Relaxed structures: C4H12F4O2S2Pb2

In C4H12F4O2S2Pb2 at 4.5 GPa, every S atom was replaced by Se or Te. Each began in the structure of C4H12F4O2S2Pb2, and the atoms and the lattice relaxed at 4.5 GPa within its symmetry.

C4H12F4O2Se2Pb2 (P-1), at 4.5 GPa, relaxed in r2SCAN+rVV10:
{"group": "P-1", "cell": {"a": 5.452, "b": 7.06, "c": 7.382, "alpha": 77.89, "beta": 69.84, "gamma": 72.8}, "sites": [["C", "2i", 0.2497, 0.5442, 0.813], ["C", "2i", 0.3755, 0.2442, 0.44], ["F", "2i", 0.1109, 0.1431, 0.8829], ["F", "2i", 0.4768, 0.8165, 0.9753], ["H", "2i", 0.1445, 0.6415, 0.9262], ["H", "2i", 0.1689, 0.2322, 0.507], ["H", "2i", 0.1998, 0.5999, 0.6777], ["H", "2i", 0.2255, 0.3934, 0.8646], ["H", "2i", 0.4603, 0.2686, 0.544], ["H", "2i", 0.4946, 0.8801, 0.6405], ["O", "2i", 0.2415, 0.6697, 0.3823], ["Pb", "2i", 0.1598, 0.9951, 0.1921], ["Se", "2i", 0.3719, 0.4752, 0.2457]]}

C4H12F4O2Se2Pb2 (P-1), at 4.5 GPa, relaxed in rVV10:
{"group": "P-1", "cell": {"a": 5.705, "b": 6.953, "c": 7.439, "alpha": 79.92, "beta": 67.52, "gamma": 72.03}, "sites": [["C", "2i", 0.2591, 0.5346, 0.8169], ["C", "2i", 0.3784, 0.2462, 0.442], ["F", "2i", 0.1172, 0.1364, 0.8741], ["F", "2i", 0.4844, 0.8102, 0.9751], ["H", "2i", 0.1531, 0.6301, 0.9404], ["H", "2i", 0.1757, 0.2384, 0.5185], ["H", "2i", 0.2073, 0.5961, 0.687], ["H", "2i", 0.2415, 0.3801, 0.8577], ["H", "2i", 0.4708, 0.266, 0.5392], ["H", "2i", 0.4986, 0.8816, 0.6488], ["O", "2i", 0.2261, 0.6904, 0.3994], ["Pb", "2i", 0.1478, 0.0114, 0.1933], ["Se", "2i", 0.3676, 0.4828, 0.2535]]}

C4H12F4O2Te2Pb2 (P-1), at 4.5 GPa, relaxed in r2SCAN+rVV10:
{"group": "P-1", "cell": {"a": 5.671, "b": 6.957, "c": 7.466, "alpha": 81.01, "beta": 69.23, "gamma": 72.73}, "sites": [["C", "2i", 0.2571, 0.5308, 0.8078], ["C", "2i", 0.3852, 0.2316, 0.4475], ["F", "2i", 0.1058, 0.1357, 0.8805], ["F", "2i", 0.4677, 0.8146, 0.9822], ["H", "2i", 0.1402, 0.6272, 0.9264], ["H", "2i", 0.1936, 0.2102, 0.529], ["H", "2i", 0.2151, 0.5899, 0.6752], ["H", "2i", 0.239, 0.3776, 0.8458], ["H", "2i", 0.4877, 0.2555, 0.537], ["H", "2i", 0.492, 0.8914, 0.6458], ["O", "2i", 0.2096, 0.7089, 0.3976], ["Pb", "2i", 0.1453, 0.0136, 0.1937], ["Te", "2i", 0.348, 0.4812, 0.2481]]}

C4H12F4O2Te2Pb2 (P-1), at 4.5 GPa, relaxed in rVV10:
{"group": "P-1", "cell": {"a": 5.894, "b": 6.887, "c": 7.518, "alpha": 82.91, "beta": 67.25, "gamma": 71.91}, "sites": [["C", "2i", 0.2663, 0.5216, 0.8125], ["C", "2i", 0.3902, 0.2324, 0.4479], ["F", "2i", 0.1103, 0.1305, 0.8727], ["F", "2i", 0.4761, 0.8076, 0.9811], ["H", "2i", 0.1506, 0.6198, 0.9386], ["H", "2i", 0.2032, 0.2151, 0.5407], ["H", "2i", 0.2205, 0.5828, 0.685], ["H", "2i", 0.2534, 0.3656, 0.8438], ["H", "2i", 0.4965, 0.8938, 0.6549], ["H", "2i", 0.497, 0.7496, 0.4725], ["O", "2i", 0.1919, 0.7305, 0.4184], ["Pb", "2i", 0.134, 0.0291, 0.1973], ["Te", "2i", 0.3416, 0.4893, 0.2581]]}
